Relaxed structures from a DFT study of C on Be's site in BeO (P63mc); C relaxed off the site, like an interstitial beside a vacancy

They can include metastable forms, forms that only their symmetry keeps from distorting, and reference structures, such as a clean host or a free molecule. Many lattices were held, and may come from another functional.

A supercell with the defect (35 Be, 1 C and 36 O atoms, charge -4), relaxed in r2SCAN:
72
Lattice="8.0785 0 0 4.0393 6.9962 0 0 0 8.7474" pbc="T T T"
Be 8.077 2.953 1.316
O 2.711 1.578 1.648
O 5.365 1.578 1.648
O 4.038 3.894 1.66
O 6.665 3.927 1.673
O 9.489 3.927 1.673
O 5.385 6.207 1.657
O 8.077 6.234 1.658
O 10.769 6.207 1.657
O 8.077 1.506 1.839
Be 1.331 0.789 2.151
Be 4.038 0.796 2.188
Be 6.744 0.789 2.151
Be 2.674 3.121 2.197
Be 5.402 3.121 2.196
Be 6.728 5.428 2.2
Be 9.426 5.428 2.2
Be 4.038 5.461 2.183
O 1.45 0.735 3.769
O 6.626 0.735 3.769
O 2.697 3.114 3.843
O 5.379 3.114 3.843
O 4.038 5.444 3.822
O 6.754 5.437 3.836
O 9.4 5.437 3.837
O 4.038 0.788 3.853
O 8.077 3.078 4.033
Be 8.077 1.491 4.246
Be 2.67 1.551 4.389
Be 5.406 1.551 4.389
Be 4.038 3.899 4.379
Be 6.78 3.862 4.377
Be 9.374 3.862 4.377
Be 5.386 6.238 4.428
Be 8.077 6.217 4.383
Be 10.768 6.238 4.428
O 8.077 0.959 5.652
O 2.673 1.606 6.024
O 5.403 1.606 6.024
O 4.038 3.865 6.008
O 6.699 3.95 6.02
O 9.455 3.95 6.02
O 5.41 6.061 5.996
O 10.744 6.062 5.997
O 8.077 6.252 6.039
Be 4.038 5.47 6.529
Be 4.038 0.816 6.582
Be 2.689 3.142 6.552
Be 5.387 3.142 6.552
Be 6.691 5.482 6.591
Be 9.463 5.482 6.591
Be 1.136 1.094 6.736
Be 6.939 1.092 6.735
Be 8.077 3.532 6.696
O 8.077 2.192 7.321
O 1.535 0.671 8.204
O 6.54 0.671 8.204
O 4.038 0.799 8.216
O 2.745 3.129 8.195
O 5.331 3.129 8.195
O 4.038 5.45 8.213
O 6.71 5.477 8.237
O 9.444 5.477 8.237
C 8.077 3.19 8.371
Be 2.669 1.543 8.733
Be 5.407 1.543 8.733
Be 4.038 3.909 8.74
Be 6.648 3.922 8.736
Be 9.506 3.922 8.736
Be 8.077 6.224 8.732
Be 5.387 6.267 8.734
Be 10.767 6.267 8.734

A supercell with the defect (95 Be, 1 C and 96 O atoms, charge -4), relaxed in r2SCAN:
192
Lattice="10.7714 0 0 5.3857 9.3283 0 0 0 13.1211" pbc="T T T"
Be 4.054 3.887 -0.001
Be 6.718 3.887 -0.001
Be 8.067 6.241 0.015
Be 13.475 6.24 0.016
Be 10.772 2.973 1.316
O 2.707 1.565 1.67
O 5.385 1.56 1.662
O 8.064 1.565 1.669
O 4.057 3.89 1.664
O 6.714 3.89 1.663
O 9.344 3.936 1.672
O 12.199 3.936 1.672
O 5.385 6.215 1.659
O 8.066 6.228 1.677
O 10.771 6.22 1.663
O 13.476 6.228 1.677
O 6.736 8.534 1.671
O 14.806 8.534 1.671
O 9.426 8.554 1.658
O 12.116 8.554 1.658
O 10.771 1.523 1.842
Be 1.312 0.8 2.152
Be 4.031 0.785 2.177
Be 6.741 0.785 2.177
Be 9.46 0.799 2.152
Be 2.674 3.114 2.193
Be 5.386 3.111 2.185
Be 8.098 3.114 2.193
Be 4.041 5.442 2.183
Be 6.731 5.442 2.183
Be 9.426 5.419 2.196
Be 12.117 5.419 2.196
Be 5.386 7.789 2.168
Be 8.067 7.78 2.18
Be 10.771 7.771 2.176
Be 13.476 7.78 2.18
O 4.05 0.772 3.841
O 6.722 0.772 3.841
O 5.386 3.106 3.849
O 4.041 5.438 3.847
O 6.731 5.438 3.847
O 5.386 7.764 3.839
O 8.089 7.767 3.845
O 10.772 7.773 3.842
O 13.455 7.767 3.845
O 1.376 0.757 3.868
O 9.396 0.757 3.868
O 2.703 3.109 3.856
O 8.069 3.108 3.856
O 9.426 5.45 3.859
O 12.118 5.45 3.859
O 10.772 3.124 4.025
Be 10.771 1.586 4.299
Be 5.385 1.549 4.372
Be 2.689 1.551 4.364
Be 8.082 1.551 4.364
Be 4.032 3.881 4.375
Be 6.739 3.881 4.375
Be 9.459 3.864 4.367
Be 12.083 3.864 4.367
Be 5.386 6.22 4.37
Be 8.086 6.214 4.372
Be 10.771 6.21 4.373
Be 13.457 6.214 4.372
Be 9.425 8.549 4.369
Be 12.117 8.549 4.369
Be 6.735 8.552 4.362
Be 14.808 8.552 4.362
O 10.771 1.519 6.033
O 2.714 1.557 6.01
O 5.385 1.552 6.029
O 8.057 1.557 6.01
O 4.046 3.885 6.029
O 6.725 3.884 6.029
O 5.385 6.206 6.02
O 8.077 6.212 6.024
O 10.771 6.22 6.029
O 13.465 6.212 6.024
O 6.738 8.521 6.004
O 9.429 8.55 6.024
O 12.113 8.55 6.024
O 14.804 8.521 6.004
O 9.404 3.891 6.059
O 12.138 3.891 6.059
Be 1.359 0.756 6.523
Be 9.412 0.756 6.523
Be 10.772 3.082 6.536
Be 4.036 0.778 6.57
Be 6.736 0.778 6.57
Be 2.692 3.104 6.565
Be 5.386 3.107 6.565
Be 8.08 3.104 6.565
Be 4.039 5.439 6.564
Be 6.733 5.439 6.564
Be 9.424 5.432 6.567
Be 12.119 5.432 6.567
Be 5.386 7.77 6.562
Be 8.077 7.767 6.567
Be 10.772 7.771 6.569
Be 13.466 7.767 6.567
O 1.418 0.736 8.113
O 9.354 0.736 8.113
O 4.048 0.776 8.216
O 6.724 0.776 8.216
O 2.699 3.106 8.203
O 5.386 3.106 8.208
O 8.073 3.106 8.203
O 10.772 3.076 8.209
O 4.035 5.435 8.204
O 6.737 5.435 8.204
O 9.435 5.443 8.202
O 12.109 5.444 8.202
O 5.386 7.757 8.179
O 8.104 7.753 8.191
O 10.772 7.775 8.214
O 13.44 7.754 8.192
Be 10.771 1.415 8.653
Be 9.437 3.87 8.739
Be 12.106 3.871 8.739
Be 2.663 1.54 8.762
Be 5.385 1.547 8.766
Be 8.107 1.539 8.762
Be 4.034 3.882 8.752
Be 6.737 3.882 8.752
Be 5.385 6.223 8.762
Be 8.085 6.219 8.758
Be 10.771 6.219 8.756
Be 13.458 6.219 8.758
Be 6.721 8.545 8.805
Be 9.414 8.548 8.76
Be 12.128 8.548 8.76
Be 14.821 8.545 8.805
O 10.772 0.94 10.048
O 2.667 1.601 10.387
O 5.385 1.557 10.398
O 8.104 1.601 10.387
O 4.047 3.883 10.387
O 6.724 3.882 10.387
O 9.389 3.964 10.354
O 12.153 3.964 10.354
O 5.385 6.14 10.39
O 8.091 6.186 10.391
O 10.771 6.241 10.405
O 13.452 6.186 10.391
O 6.768 8.319 10.352
O 14.774 8.32 10.352
O 9.422 8.558 10.401
O 12.119 8.558 10.401
Be 3.989 0.79 10.95
Be 6.783 0.79 10.95
Be 2.689 3.125 10.929
Be 5.386 3.105 10.932
Be 8.083 3.125 10.929
Be 4.04 5.438 10.931
Be 6.731 5.437 10.931
Be 5.386 7.774 10.903
Be 8.056 7.756 10.948
Be 10.771 7.799 10.946
Be 13.487 7.756 10.949
Be 9.402 5.478 10.957
Be 12.141 5.478 10.957
Be 1.135 1.108 11.137
Be 9.636 1.106 11.135
Be 10.771 3.545 11.072
O 10.771 2.203 11.705
O 1.569 0.638 12.568
O 9.203 0.637 12.567
O 4.082 0.782 12.591
O 6.69 0.782 12.591
O 2.763 3.12 12.567
O 5.386 3.117 12.585
O 8.01 3.12 12.567
O 4.048 5.443 12.592
O 6.724 5.443 12.592
O 9.377 5.524 12.598
O 12.166 5.524 12.598
O 8.101 7.736 12.601
O 13.441 7.736 12.602
O 5.386 7.76 12.587
O 10.771 7.783 12.592
C 10.772 3.23 12.736
Be 2.67 1.533 13.118
Be 8.101 1.532 13.117
Be 5.386 1.552 13.112
Be 9.324 3.927 13.114
Be 12.219 3.926 13.114
Be 5.386 6.239 13.109
Be 10.771 6.21 13.117
Be 6.738 8.571 13.093
Be 9.413 8.556 13.107
Be 12.128 8.556 13.107
Be 14.804 8.57 13.093

A supercell with the defect (35 Be, 1 C and 36 O atoms, charge -4), relaxed in HSE06 with r2SCAN's correction to the forces for the k-mesh:
72
Lattice="8.0527 0 0 4.0263 6.9738 0 0 0 8.7199" pbc="T T T"
Be 8.051 2.938 1.313
O 2.706 1.558 1.641
O 5.35 1.558 1.641
O 5.371 6.171 1.649
O 10.737 6.171 1.65
O 4.028 3.866 1.653
O 6.65 3.898 1.663
O 9.459 3.898 1.663
O 8.054 6.199 1.652
O 8.054 1.487 1.832
Be 1.33 0.773 2.14
Be 6.72 0.773 2.14
Be 4.025 0.781 2.181
Be 2.666 3.098 2.187
Be 5.384 3.098 2.187
Be 4.025 5.43 2.175
Be 6.707 5.4 2.191
Be 9.396 5.4 2.191
O 1.445 0.721 3.752
O 6.604 0.722 3.752
O 4.025 0.774 3.84
O 2.689 3.093 3.828
O 5.361 3.093 3.828
O 4.025 5.416 3.809
O 6.73 5.409 3.823
O 9.372 5.409 3.823
O 8.051 3.06 4.015
Be 8.054 1.471 4.218
Be 2.665 1.533 4.373
Be 5.39 1.533 4.373
Be 6.759 3.838 4.362
Be 9.349 3.838 4.362
Be 4.028 3.873 4.364
Be 5.37 6.205 4.412
Be 8.054 6.183 4.369
Be 10.738 6.205 4.412
O 8.055 0.941 5.624
O 2.667 1.586 6.003
O 5.389 1.585 6.003
O 4.028 3.84 5.989
O 6.679 3.923 5.998
O 9.43 3.923 5.998
O 5.397 6.031 5.979
O 10.712 6.032 5.98
O 8.054 6.216 6.019
Be 2.679 3.119 6.531
Be 5.371 3.119 6.531
Be 4.025 5.439 6.51
Be 4.025 0.801 6.558
Be 6.673 5.45 6.571
Be 9.429 5.45 6.571
Be 1.134 1.075 6.707
Be 6.916 1.073 6.707
Be 8.051 3.51 6.672
O 8.051 2.169 7.296
O 1.53 0.655 8.177
O 6.519 0.655 8.177
O 4.025 0.784 8.189
O 2.736 3.105 8.168
O 5.313 3.106 8.168
O 4.025 5.419 8.186
O 6.69 5.444 8.211
O 9.412 5.444 8.211
C 8.054 3.153 8.335
Be 2.665 1.523 8.704
Be 5.39 1.524 8.704
Be 4.028 3.882 8.713
Be 6.628 3.893 8.707
Be 9.48 3.893 8.708
Be 5.373 6.228 8.706
Be 8.054 6.189 8.705
Be 10.735 6.228 8.706

A supercell with the defect (35 Be, 1 C and 36 O atoms, charge -4), relaxed in PBEsol with r2SCAN's correction to the forces for the k-mesh:
72
Lattice="8.0834 0 0 4.0417 7.0004 0 0 0 8.7516" pbc="T T T"
Be 8.082 2.949 1.319
O 2.718 1.566 1.645
O 5.369 1.566 1.646
O 4.043 3.882 1.662
O 6.678 3.912 1.67
O 9.492 3.912 1.671
O 5.393 6.192 1.657
O 8.085 6.224 1.661
O 10.778 6.192 1.658
O 8.085 1.49 1.843
Be 1.34 0.775 2.141
Be 6.741 0.775 2.141
Be 4.04 0.786 2.19
Be 2.676 3.111 2.196
Be 5.404 3.111 2.196
Be 6.733 5.422 2.202
Be 9.431 5.422 2.202
Be 4.04 5.452 2.188
O 1.457 0.729 3.759
O 6.623 0.729 3.759
O 2.7 3.109 3.843
O 5.379 3.109 3.843
O 4.04 5.444 3.83
O 6.752 5.435 3.841
O 9.412 5.435 3.841
O 4.04 0.78 3.854
O 8.081 3.083 4.017
Be 8.085 1.485 4.208
Be 2.678 1.543 4.388
Be 5.408 1.543 4.388
Be 4.043 3.893 4.382
Be 6.782 3.858 4.375
Be 9.387 3.858 4.375
Be 5.388 6.241 4.434
Be 8.085 6.21 4.387
Be 10.782 6.241 4.433
O 8.086 0.945 5.622
O 2.68 1.589 6.024
O 5.407 1.588 6.024
O 4.043 3.862 6.013
O 6.7 3.94 6.017
O 9.47 3.941 6.017
O 5.42 6.075 6.017
O 10.751 6.076 6.017
O 8.085 6.239 6.043
Be 4.04 5.463 6.543
Be 4.04 0.804 6.584
Be 2.688 3.13 6.556
Be 5.393 3.129 6.556
Be 6.704 5.469 6.601
Be 9.46 5.47 6.601
Be 1.147 1.046 6.715
Be 6.932 1.043 6.714
Be 8.082 3.516 6.689
O 8.082 2.161 7.313
O 1.534 0.654 8.211
O 6.546 0.654 8.211
O 4.04 0.786 8.22
O 2.747 3.116 8.197
O 5.332 3.116 8.197
O 4.04 5.437 8.22
O 6.718 5.459 8.245
O 9.446 5.459 8.245
C 8.085 3.147 8.362
Be 2.673 1.531 8.735
Be 5.414 1.531 8.735
Be 4.043 3.895 8.747
Be 6.657 3.899 8.739
Be 9.512 3.9 8.739
Be 5.394 6.247 8.743
Be 8.085 6.212 8.74
Be 10.776 6.247 8.743
